Relaxed structures: Si3N4

In Si3N4, one N atom in 16 (site 1 of 2) was replaced by C or S. All runs used one cell of 28 atoms, in which the atoms and the lattice relaxed.

C substituting for N (site 1 of 2) in Si3N4 (P63/m), 1 in 16, spin-polarized, relaxed in PBE (VASP):
28
Lattice="0 0 5.8869 7.6937 0.0261 0 -3.8242 6.6388 0" pbc="T T T"
Si 5.184 1.162 0.958
Si 2.223 1.545 0.958
C -1.037 2.199 0.958
N 3.817 2.233 0.958
Si 4.068 3.959 0.958
N 2.47 4.679 0.958
N -1.417 6.438 0.958
N 5.252 0.215 2.439
N 1.418 2 2.442
N 4.898 4.461 2.426
Si 1.63 5.123 2.435
Si -1.382 5.481 2.432
Si -0.181 2.715 2.465
N 0.023 4.449 2.452
Si 5.274 1.185 3.902
Si 2.266 1.538 3.902
N -1.004 2.188 3.902
N 3.871 2.227 3.902
Si 4.083 3.957 3.902
N 2.485 4.673 3.902
N -1.426 6.435 3.902
Si -0.181 2.715 5.339
N 5.252 0.215 5.365
N 1.418 2 5.362
N 0.023 4.449 5.352
N 4.898 4.461 5.378
Si 1.63 5.123 5.369
Si -1.382 5.481 5.372

S substituting for N (site 1 of 2) in Si3N4 (P63/m), 1 in 16, relaxed in PBE (VASP):
28
Lattice="0 0 5.9292 7.8867 0.0648 0 -3.8875 6.6265 0" pbc="T T T"
Si 5.11 1.085 0.965
Si 2.315 1.575 0.965
S -0.824 1.833 0.965
N 3.915 2.303 0.965
Si 4.171 4.046 0.965
N 2.539 4.731 0.965
N -1.398 6.449 0.965
N 0.03 4.465 2.426
N 5.018 4.543 2.442
Si -1.401 5.483 2.446
N 5.237 0.222 2.469
N 1.574 2.042 2.464
Si 1.656 5.129 2.45
Si 0.012 2.757 2.754
Si 5.322 1.203 3.93
Si 2.392 1.577 3.93
N -1.098 2.08 3.93
N 3.982 2.301 3.93
Si 4.184 4.04 3.93
N 2.549 4.735 3.93
N -1.422 6.441 3.93
Si 0.012 2.757 5.106
N 5.237 0.222 5.391
N 1.574 2.042 5.396
N 0.03 4.465 5.434
N 5.018 4.543 5.418
Si 1.656 5.129 5.41
Si -1.401 5.483 5.413
